TiNb5Co16Al2 (Fmmm)

This crystal was built from Ti3Co8Al (Pmmm; itself made from TiCo3 by substitution) by replacing 83.3% of the Ti by Nb in an ordered pattern.

How was it computed?
PBEsol: plane-wave DFT, gave the structure
SevenNet-0: machine-learned potential, relaxed for itself
r2SCAN: meta-GGA DFT, relaxed for itself

Computing times, on virtual CPUs of a shared AMD EPYC server
Method | k-points | One run
PBEsol | 7×7×7 | 1.7 min on 6 CPUs
r2SCAN | 7×7×7 | 2.5 min on 2 CPUs
SevenNet-0 | n/a | under 1 s on 1 CPU
One run is the wall time to compute the 24-atom cell from scratch, at fixed geometry with those k-points, plus any analysis of its bands, orbitals and charges, which differs between methods.

The properties listed below are for a state with no moment on Co. The density of states is a broadened average over interpolated bands, and can be 20% or more from the value at the Fermi level itself. A review of the runs doubts the density of states, as the average over energy may be far from the value at the Fermi level itself, and can even change the other way.

Where are the atoms?
data_TiNb5Co16Al2
_symmetry_space_group_name_H-M 'Fmmm'
_symmetry_Int_Tables_number 69
_cell_length_a 6.992
_cell_length_b 7.296
_cell_length_c 22.273
_cell_angle_alpha 90
_cell_angle_beta 90
_cell_angle_gamma 90
loop_
_atom_site_label
_atom_site_fract_x
_atom_site_fract_y
_atom_site_fract_z
Al1 0 0.25 0.25
Nb1 0 0 0.3416
Nb2 0 0 0.1574
Nb3 0 0 0
Ti1 0 0 0.5
Co1 0.25 0 0.25
Co2 0.25 0.25 0.1625
Co3 0.252 0 0.0804
Co4 0 0.2509 0.0805
Co5 0.25 0.25 0

What does the calculation predict?
Method | Formation energy (eV/atom) | Volume per atom (Å³) | Bulk modulus (GPa) | Density of states within 0.4 eV of E_F (states/eV per atom)
PBEsol | −0.269 | 11.84 | n/a | 0.85
SevenNet-0 | −0.248 | 12.40 | 197 | n/a
r2SCAN | −0.088 | 11.97 | n/a | 0.69

It has no band gap in PBEsol, and the states at the Fermi level are mainly Co d.

What is known of its stability?
At 0 K, SevenNet-0 finds no imaginary vibration at the zone centre.